Relaxed structures: GeBi2Te4

Biaxial strain was applied to GeBi2Te4 in the (0001) plane. Positive strain is tensile. The atoms and the rest of the lattice relaxed, so that the only stress is the imposed one.

GeBi2Te4 (R-3m), -1% biaxial strain in the (0001) plane, relaxed in rev-vdW-DF2 (VASP):
{"group": "R-3m", "cell": {"a": 4.315, "c": 41.901}, "sites": [["Bi", "6c", 0, 0, 0.4237], ["Ge", "3a", 0, 0, 0], ["Te", "6c", 0, 0, 0.133], ["Te", "6c", 0, 0, 0.2934]]}

GeBi2Te4 (R-3m), +1% biaxial strain in the (0001) plane, relaxed in rev-vdW-DF2 (VASP):
{"group": "R-3m", "cell": {"a": 4.402, "c": 41.013}, "sites": [["Bi", "6c", 0, 0, 0.424], ["Ge", "3a", 0, 0, 0], ["Te", "6c", 0, 0, 0.1333], ["Te", "6c", 0, 0, 0.2932]]}

GeBi2Te4 (R-3m), +2% biaxial strain in the (0001) plane, relaxed in rev-vdW-DF2 (VASP):
{"group": "R-3m", "cell": {"a": 4.446, "c": 40.579}, "sites": [["Bi", "6c", 0, 0, 0.4242], ["Ge", "3a", 0, 0, 0], ["Te", "6c", 0, 0, 0.1334], ["Te", "6c", 0, 0, 0.2931]]}

GeBi2Te4 (R-3m), +2% biaxial strain in the (0001) plane, other dimensions held, relaxed in rev-vdW-DF2 (VASP):
{"group": "R-3m", "cell": {"a": 4.446, "c": 41.417}, "sites": [["Bi", "6c", 0, 0, 0.4233], ["Ge", "3a", 0, 0, 0], ["Te", "6c", 0, 0, 0.1318], ["Te", "6c", 0, 0, 0.2934]]}
